Relaxed structures: ZrPd5Ag2

In ZrPd5Ag2, every Pd atom was replaced by Ni, Pt or Au. Each began in the structure of ZrPd5Ag2, and the atoms and the lattice relaxed within its symmetry.

ZrPd5Ag2 (I4/mmm), relaxed in PBEsol (VASP):
{"group": "I4/mmm", "cell": {"a": 4.03, "c": 15.397}, "sites": [["Ag", "4e", 0, 0, 0.2511], ["Pd", "2b", 0, 0, 0.5], ["Pd", "8g", 0, 0.5, 0.123], ["Zr", "2a", 0, 0, 0]]}

ZrPd5Ag2 (I4/mmm), relaxed in LAK (VASP):
{"group": "I4/mmm", "cell": {"a": 4.177, "c": 16.022}, "sites": [["Ag", "4e", 0, 0, 0.2517], ["Pd", "2b", 0, 0, 0.5], ["Pd", "8g", 0, 0.5, 0.1205], ["Zr", "2a", 0, 0, 0]]}

ZrNi5Ag2 (I4/mmm), relaxed in PBEsol (VASP):
{"group": "I4/mmm", "cell": {"a": 3.793, "c": 14.514}, "sites": [["Ag", "4e", 0, 0, 0.2512], ["Ni", "2b", 0, 0, 0.5], ["Ni", "8g", 0, 0.5, 0.1205], ["Zr", "2a", 0, 0, 0]]}

ZrPt5Ag2 (I4/mmm), relaxed in PBEsol (VASP):
{"group": "I4/mmm", "cell": {"a": 4.009, "c": 15.814}, "sites": [["Ag", "4e", 0, 0, 0.2516], ["Pt", "2b", 0, 0, 0.5], ["Pt", "8g", 0, 0.5, 0.1224], ["Zr", "2a", 0, 0, 0]]}

ZrAu5Ag2 (I4/mmm), relaxed in LAK (VASP):
{"group": "I4/mmm", "cell": {"a": 4.46, "c": 15.782}, "sites": [["Ag", "4e", 0, 0, 0.2508], ["Au", "2b", 0, 0, 0.5], ["Au", "8g", 0, 0.5, 0.1228], ["Zr", "2a", 0, 0, 0]]}

ZrAu5Ag2 (I4/mmm), held on the lattice of ZrPd5Ag2, relaxed in r2SCAN (VASP):
{"group": "I4/mmm", "cell": {"a": 4.071, "c": 15.552}, "sites": [["Ag", "4e", 0, 0, 0.2516], ["Au", "2b", 0, 0, 0.5], ["Au", "8g", 0, 0.5, 0.1263], ["Zr", "2a", 0, 0, 0]]}

ZrAu5Ag2 (I4/mmm), held on the lattice of ZrPd5Ag2, relaxed in PBEsol (VASP):
{"group": "I4/mmm", "cell": {"a": 4.03, "c": 15.396}, "sites": [["Ag", "4e", 0, 0, 0.2518], ["Au", "2b", 0, 0, 0.5], ["Au", "8g", 0, 0.5, 0.1264], ["Zr", "2a", 0, 0, 0]]}
